Relaxed structures: La3Ru

In La3Ru, one Ru atom in 8 was replaced by Fe, Os or Au. All runs used one cell of 32 atoms, in which the atoms and the lattice relaxed.

La3Ru (Pnma), relaxed in r2SCAN:
{"group": "Pnma", "cell": {"a": 7.259, "b": 10.051, "c": 6.837}, "sites": [["La", "4c", 0.0734, 0.25, 0.1326], ["La", "8d", 0.1564, 0.0662, 0.6732], ["Ru", "4c", 0.1268, 0.75, 0.4522]]}

La3Ru (Pnma), relaxed in PBEsol:
{"group": "Pnma", "cell": {"a": 7.244, "b": 9.926, "c": 6.437}, "sites": [["La", "4c", 0.049, 0.25, 0.1531], ["La", "8d", 0.1697, 0.0689, 0.6713], ["Ru", "4c", 0.1219, 0.75, 0.4424]]}

La3Ru (Pnma), relaxed in r2SCAN+rVV10:
{"group": "Pnma", "cell": {"a": 7.219, "b": 9.966, "c": 6.757}, "sites": [["La", "4c", 0.0687, 0.25, 0.1316], ["La", "8d", 0.1578, 0.065, 0.6719], ["Ru", "4c", 0.1274, 0.75, 0.4505]]}

La3Ru (Pnma), relaxed in HSE06:
{"group": "Pnma", "cell": {"a": 7.311, "b": 10.081, "c": 6.843}, "sites": [["La", "4c", 0.0748, 0.25, 0.1292], ["La", "8d", 0.1588, 0.0666, 0.6738], ["Ru", "4c", 0.1304, 0.75, 0.4583]]}

Fe substituting for Ru in La3Ru (Pnma), 1 in 8, relaxed in r2SCAN:
32
Lattice="-7.2393 0 -6.8593 7.2127 0 -6.8283 0 -10.0298 0" pbc="T T T"
La 0.483 -7.522 -12.786
La -1.158 -4.361 -11.456
La -1.158 -0.654 -11.456
Ru 0.9 -2.507 -10.584
Ru -0.918 -7.522 -9.962
La -4.169 -2.507 -9.391
La 3.083 -2.507 -9.367
La 1.119 -9.363 -9.08
La 1.119 -5.682 -9.08
La -2.49 -9.372 -8.025
La 4.671 -9.345 -8.018
La -2.49 -5.673 -8.025
La 4.671 -5.699 -8.018
La -0.535 -2.507 -7.749
Ru -4.544 -7.522 -7.188
Fe 2.599 -7.522 -7.093
Ru -2.704 -2.507 -6.519
Ru 4.517 -2.507 -6.491
La 0.689 -7.522 -6.014
La -4.756 -4.352 -5.668
La 2.482 -4.371 -5.667
La -4.756 -0.663 -5.668
La 2.482 -0.644 -5.667
La -1.129 -4.374 -4.616
La -1.129 -0.641 -4.616
La -3.064 -7.522 -4.356
La 4.111 -7.522 -4.292
Ru 0.88 -2.507 -3.718
Ru -0.921 -7.522 -3.086
La 1.11 -9.369 -2.221
La 1.11 -5.676 -2.221
La -0.536 -2.507 -0.903

Fe substituting for Ru in La3Ru (Pnma), 1 in 8, relaxed in PBEsol:
32
Lattice="-7.2005 0 -6.4733 7.1797 0 -6.4501 0 -9.9247 0" pbc="T T T"
La 0.342 -7.444 -11.951
La -1.219 -4.296 -10.807
La -1.219 -0.667 -10.807
Ru 0.896 -2.481 -10.073
Ru -0.869 -7.444 -9.376
La -3.99 -2.481 -8.744
La 3.224 -2.481 -8.727
La 1.2 -9.247 -8.596
La 1.2 -5.64 -8.596
La -2.398 -9.254 -7.58
La 4.699 -9.22 -7.558
La 4.699 -5.667 -7.558
La -2.398 -5.633 -7.58
La -0.376 -2.481 -7.442
Ru -4.474 -7.444 -6.888
Fe 2.536 -7.444 -6.664
Ru -2.685 -2.481 -6.094
Ru 4.479 -2.481 -6.048
La 0.538 -7.444 -5.608
La -4.791 -4.281 -5.37
La 2.396 -4.295 -5.356
La -4.791 -0.682 -5.37
La 2.396 -0.667 -5.356
La -3.142 -7.444 -4.256
La -1.186 -4.304 -4.35
La -1.186 -0.659 -4.35
La 3.924 -7.444 -4.161
Ru 0.857 -2.481 -3.547
Ru -0.933 -7.444 -2.816
La 1.167 -9.246 -2.093
La 1.167 -5.641 -2.093
La -0.397 -2.481 -0.962

Fe substituting for Ru in La3Ru (Pnma), 1 in 8, relaxed in r2SCAN+rVV10:
32
Lattice="-7.1957 0 -6.7871 7.1668 0 -6.7539 0 -9.9393 0" pbc="T T T"
La 0.441 -7.454 -12.652
La -1.163 -4.333 -11.325
La -1.163 -0.637 -11.325
Ru 0.893 -2.485 -10.488
Ru -0.91 -7.454 -9.844
La -4.113 -2.485 -9.298
La 3.098 -2.485 -9.27
La 1.123 -9.289 -8.99
La 1.123 -5.62 -8.99
La -2.462 -9.298 -7.93
La 4.644 -9.271 -7.923
La -2.462 -5.611 -7.93
La 4.644 -5.638 -7.923
La -0.499 -2.485 -7.662
Ru -4.514 -7.454 -7.125
Fe 2.582 -7.454 -7.026
Ru -2.688 -2.485 -6.442
Ru 4.487 -2.485 -6.407
La 0.654 -7.454 -5.956
La -4.738 -4.323 -5.617
La 2.455 -4.344 -5.611
La -4.738 -0.647 -5.617
La 2.455 -0.626 -5.611
La -1.133 -4.347 -4.56
La -1.133 -0.623 -4.56
La -3.072 -7.454 -4.313
La 4.046 -7.454 -4.235
Ru 0.873 -2.485 -3.69
Ru -0.912 -7.454 -3.044
La 1.111 -9.296 -2.201
La 1.111 -5.613 -2.201
La -0.504 -2.485 -0.887

Fe substituting for Ru in La3Ru (Pnma), 1 in 8, relaxed in HSE06:
32
Lattice="-7.2959 0 -6.8633 7.267 0 -6.8301 0 -10.0648 0" pbc="T T T"
La 0.491 -7.549 -12.808
La -1.187 -4.371 -11.452
La -1.187 -0.662 -11.452
Ru 0.932 -2.516 -10.565
Ru -0.961 -7.549 -10.015
La -4.218 -2.516 -9.401
La 3.102 -2.516 -9.388
La 1.16 -9.388 -9.064
La 1.16 -5.709 -9.064
La -2.5 -9.402 -8.028
La 4.741 -9.384 -8.022
La -2.5 -5.695 -8.028
La 4.741 -5.713 -8.022
La -0.551 -2.516 -7.731
Ru -4.613 -7.549 -7.157
Fe 2.544 -7.549 -7.126
Ru -2.697 -2.516 -6.571
Ru 4.558 -2.516 -6.563
La 0.683 -7.549 -6.049
La -4.812 -4.362 -5.658
La 2.489 -4.375 -5.655
La -4.812 -0.67 -5.658
La 2.489 -0.657 -5.655
La -1.153 -4.381 -4.621
La -1.153 -0.651 -4.621
La -3.087 -7.549 -4.325
La 4.172 -7.549 -4.265
Ru 0.923 -2.516 -3.693
Ru -0.952 -7.549 -3.122
La 1.139 -9.393 -2.217
La 1.139 -5.704 -2.217
La -0.545 -2.516 -0.878

Os substituting for Ru in La3Ru (Pnma), 1 in 8, relaxed in r2SCAN:
32
Lattice="-7.2661 0 -6.8152 7.2908 0 -6.8434 0 -10.0453 0" pbc="T T T"
La 0.575 -7.534 -12.746
La -1.11 -4.354 -11.417
La -1.11 -0.669 -11.417
Ru 0.932 -2.511 -10.588
Ru -0.9 -7.534 -9.896
La -4.159 -2.511 -9.334
La 3.12 -2.511 -9.341
La 1.169 -9.366 -9.042
La 1.169 -5.702 -9.042
La -2.491 -9.379 -8.019
La 4.808 -9.371 -8.011
La -2.491 -5.689 -8.019
La 4.808 -5.697 -8.011
La -0.521 -2.511 -7.731
Os 2.804 -7.534 -7.196
Ru -4.549 -7.534 -7.135
Ru -2.706 -2.511 -6.509
Ru 4.568 -2.511 -6.522
La 0.477 -7.534 -5.899
La 2.5 -4.368 -5.652
La 2.5 -0.655 -5.652
La -4.769 -4.359 -5.642
La -4.769 -0.664 -5.642
La -1.148 -4.353 -4.591
La -1.148 -0.67 -4.591
La 4.187 -7.534 -4.355
La -3.117 -7.534 -4.305
Ru 0.927 -2.511 -3.732
Ru -0.905 -7.534 -3.12
La 1.142 -9.381 -2.241
La 1.142 -5.686 -2.241
La -0.536 -2.511 -0.895

Os substituting for Ru in La3Ru (Pnma), 1 in 8, relaxed in PBEsol:
32
Lattice="-7.2588 0 -6.4351 7.2643 0 -6.4412 0 -9.9162 0" pbc="T T T"
La 0.367 -7.437 -11.89
La -1.229 -4.272 -10.762
La -1.229 -0.687 -10.762
Ru 0.88 -2.479 -10.057
Ru -0.884 -7.437 -9.29
La -3.983 -2.479 -8.686
La 3.274 -2.479 -8.67
La 1.237 -9.23 -8.549
La 1.237 -5.644 -8.549
La -2.4 -9.237 -7.539
La 4.884 -9.236 -7.542
La -2.4 -5.637 -7.539
La 4.884 -5.639 -7.542
La -0.362 -2.479 -7.42
Ru -4.508 -7.437 -6.801
Os 2.768 -7.437 -6.822
Ru -2.732 -2.479 -6.071
Ru 4.506 -2.479 -6.078
La 0.321 -7.437 -5.447
La -4.861 -4.274 -5.333
La 2.394 -4.288 -5.345
La -4.861 -0.684 -5.333
La 2.394 -0.67 -5.345
La -1.236 -4.272 -4.315
La -1.236 -0.686 -4.315
La -3.288 -7.437 -4.188
La 3.992 -7.437 -4.197
Ru 0.891 -2.479 -3.577
Ru -0.865 -7.437 -2.839
La 1.237 -9.237 -2.117
La 1.237 -5.637 -2.117
La -0.345 -2.479 -0.984

Os substituting for Ru in La3Ru (Pnma), 1 in 8, relaxed in r2SCAN+rVV10:
32
Lattice="-7.2214 0 -6.7418 7.2466 0 -6.7703 0 -9.9537 0" pbc="T T T"
La 0.538 -7.465 -12.615
La -1.114 -4.326 -11.285
La -1.114 -0.651 -11.285
Ru 0.929 -2.488 -10.493
Ru -0.894 -7.465 -9.775
La -4.101 -2.488 -9.246
La 3.133 -2.488 -9.248
La 1.173 -9.295 -8.959
La 1.173 -5.635 -8.959
La -2.464 -9.308 -7.925
La 4.794 -9.299 -7.914
La -2.464 -5.623 -7.925
La 4.794 -5.632 -7.914
La -0.487 -2.488 -7.638
Ru -4.517 -7.465 -7.079
Os 2.781 -7.465 -7.13
Ru -2.688 -2.488 -6.42
Ru 4.542 -2.488 -6.438
La 0.437 -7.465 -5.85
La -4.749 -4.332 -5.591
La 2.473 -4.341 -5.605
La -4.749 -0.645 -5.591
La 2.473 -0.636 -5.605
La -1.153 -4.326 -4.527
La -1.153 -0.651 -4.527
La 4.126 -7.465 -4.3
La -3.135 -7.465 -4.246
Ru 0.928 -2.488 -3.71
Ru -0.904 -7.465 -3.065
La 1.145 -9.309 -2.226
La 1.145 -5.622 -2.226
La -0.495 -2.488 -0.876

Au substituting for Ru in La3Ru (Pnma), 1 in 8, relaxed in r2SCAN:
32
Lattice="-7.3022 0 -6.7581 7.3777 0 -6.846 0 -10.0654 0" pbc="T T T"
La 0.589 -7.549 -12.757
La -1.108 -4.357 -11.373
La -1.108 -0.676 -11.373
Ru 0.958 -2.516 -10.652
Ru -0.809 -7.549 -9.726
La -4.119 -2.516 -9.289
La 3.16 -2.516 -9.307
La 1.151 -9.411 -9.05
La 1.151 -5.687 -9.05
La 5.018 -9.515 -8.035
La 5.018 -5.583 -8.035
La -2.503 -9.425 -7.91
La -2.503 -5.673 -7.91
La -0.502 -2.516 -7.68
Ru -4.589 -7.549 -7.158
Au 2.871 -7.549 -7.136
Ru 4.679 -2.516 -6.611
Ru -2.697 -2.516 -6.463
La 0.153 -7.549 -5.787
La 2.575 -4.354 -5.66
La 2.575 -0.679 -5.66
La -4.796 -4.368 -5.59
La -4.796 -0.665 -5.59
La -1.129 -4.341 -4.555
La -1.129 -0.691 -4.555
La -3.223 -7.549 -4.229
La 4.251 -7.549 -4.225
Ru 1.068 -2.516 -3.824
Ru -0.987 -7.549 -3.012
La 1.196 -9.394 -2.298
La 1.196 -5.704 -2.298
La -0.405 -2.516 -0.869

Au substituting for Ru in La3Ru (Pnma), 1 in 8, relaxed in PBEsol:
32
Lattice="-7.2687 0 -6.4327 7.322 0 -6.4928 0 -9.9232 0" pbc="T T T"
La 0.38 -7.442 -12.017
La -1.201 -4.275 -10.8
La -1.201 -0.687 -10.8
Ru 0.943 -2.481 -10.192
Ru -0.848 -7.442 -9.241
La 1.168 -9.28 -8.658
La 1.168 -5.605 -8.658
La -3.951 -2.481 -8.707
La 3.291 -2.481 -8.734
La 5.038 -9.342 -7.626
La 5.038 -5.543 -7.626
La -2.39 -9.276 -7.473
La -2.39 -5.609 -7.473
La -0.34 -2.481 -7.407
Ru -4.542 -7.442 -6.874
Au 2.823 -7.442 -6.838
Ru 4.598 -2.481 -6.205
Ru -2.699 -2.481 -6.115
La 0.143 -7.442 -5.407
La 2.459 -4.272 -5.372
La 2.459 -0.689 -5.372
La -4.865 -4.277 -5.34
La -4.865 -0.684 -5.34
La -1.193 -4.261 -4.31
La -1.193 -0.701 -4.31
La -3.336 -7.442 -4.189
La 4.051 -7.442 -4.01
Ru 1.003 -2.481 -3.722
Ru -0.947 -7.442 -2.723
La 1.269 -9.254 -2.156
La 1.269 -5.631 -2.156
La -0.29 -2.481 -0.957

Au substituting for Ru in La3Ru (Pnma), 1 in 8, relaxed in r2SCAN+rVV10:
32
Lattice="-7.2674 0 -6.6751 7.3375 0 -6.7565 0 -9.9765 0" pbc="T T T"
La 0.544 -7.482 -12.593
La -1.128 -4.327 -11.222
La -1.128 -0.661 -11.222
Ru 0.945 -2.494 -10.54
Ru -0.81 -7.482 -9.595
La -4.063 -2.494 -9.181
La 3.171 -2.494 -9.185
La 1.145 -9.339 -8.953
La 1.145 -5.626 -8.953
La 5.008 -9.437 -7.928
La 5.008 -5.528 -7.928
La -2.479 -9.351 -7.799
La -2.479 -5.613 -7.799
La -0.474 -2.494 -7.583
Ru -4.555 -7.482 -7.095
Au 2.849 -7.482 -7.064
Ru 4.64 -2.494 -6.505
Ru -2.684 -2.494 -6.351
La 0.129 -7.482 -5.72
La 2.543 -4.328 -5.605
La 2.543 -0.66 -5.605
La -4.783 -4.337 -5.525
La -4.783 -0.652 -5.525
La -1.129 -4.31 -4.481
La -1.129 -0.678 -4.481
La -3.243 -7.482 -4.186
La 4.186 -7.482 -4.164
Ru 1.055 -2.494 -3.777
Ru -0.981 -7.482 -2.93
La 1.209 -9.321 -2.276
La 1.209 -5.644 -2.276
La -0.355 -2.494 -0.857

Au substituting for Ru in La3Ru (Pnma), 1 in 8, relaxed in HSE06:
32
Lattice="-7.3464 0 -6.8024 7.3991 0 -6.8657 0 -10.1112 0" pbc="T T T"
La 0.586 -7.583 -12.825
La -1.133 -4.369 -11.444
La -1.133 -0.687 -11.444
Ru 0.97 -2.528 -10.619
Ru -0.854 -7.583 -9.817
La -4.166 -2.528 -9.36
La 3.153 -2.528 -9.381
La 1.167 -9.448 -9.07
La 1.167 -5.719 -9.07
La 5.021 -9.554 -8.07
La 5.021 -5.613 -8.07
La -2.512 -9.464 -7.974
La -2.512 -5.703 -7.974
La -0.531 -2.528 -7.701
Ru -4.661 -7.583 -7.144
Au 2.9 -7.583 -7.129
Ru 4.708 -2.528 -6.653
Ru -2.709 -2.528 -6.555
La 0.167 -7.583 -5.832
La 2.556 -4.357 -5.653
La 2.556 -0.698 -5.653
La -4.847 -4.382 -5.624
La -4.847 -0.674 -5.624
La -1.181 -4.359 -4.596
La -1.181 -0.697 -4.596
La -3.228 -7.583 -4.238
La 4.298 -7.583 -4.229
Ru 1.091 -2.528 -3.759
Ru -0.988 -7.583 -3.126
La 1.211 -9.429 -2.296
La 1.211 -5.737 -2.296
La -0.456 -2.528 -0.864
